Mn2Ni3Au3 (P-4m2)

Mn2Ni3Au3 was modelled from Mn2Co3Au3 (P-4m2; itself made from Ni3Fe by substitution) by replacing Co by Ni.

VASP relaxed the cell in PBEsol, with PBE PAW potentials (Mn_pv, Ni, Au), a 500 eV cutoff, Gaussian smearing of 0.1 eV. A copy was also relaxed with the machine-learned potential MACE-MPA-0.

Computing times, on virtual CPUs of a shared server
Method | k-points | One run
PBEsol (VASP) | 9×9×5 | 3.1 min on 4 CPUs
MACE-MPA-0 | n/a | under 1 s on 1 CPU
One run is the wall time to compute the 8-atom cell from scratch, at fixed geometry with those k-points, plus any analysis of its bands, orbitals and charges, which differs between methods.

The density of states is a broadened average over interpolated bands, and can be 20% or more from the value at the Fermi level itself. The orbitals' densities at the program's own Fermi level add up to more than the PBEsol density of states. Two such values in three are over 10% too low, and some by half. The formation energy's elemental references include antiferromagnetic fcc Mn. The spins were started parallel, and another order may lie lower.

{"space_group": "P-4m2 (No. 115)", "abc_angstrom": [3.773, 3.773, 7.622], "angles": [90, 90, 90], "sites": [["Mn", "1a", 0, 0, 0], ["Mn", "1d", 0, 0, 0.5], ["Ni", "1b", 0.5, 0.5, 0], ["Ni", "2g", 0.5, 0, 0.2394], ["Au", "2g", 0, 0.5, 0.2365], ["Au", "1c", 0.5, 0.5, 0.5]]}

At 0 K, MACE-MPA-0 finds no imaginary vibration in a supercell of 32 atoms.

Property | Method and value
Formation energy (eV/atom) | PBEsol gives −0.040, MACE-MPA-0 gives −0.031
Spin moment per atom (μB) | PBEsol gives 1.14
Volume per atom (Å³) | PBEsol gives 13.56, MACE-MPA-0 gives 14.45
Bulk modulus (GPa) | MACE-MPA-0 gives 148
Density of states at E_F (states/eV per atom) | PBEsol gives 0.32

It has no band gap in PBEsol, and the states at the Fermi level are mainly Ni d.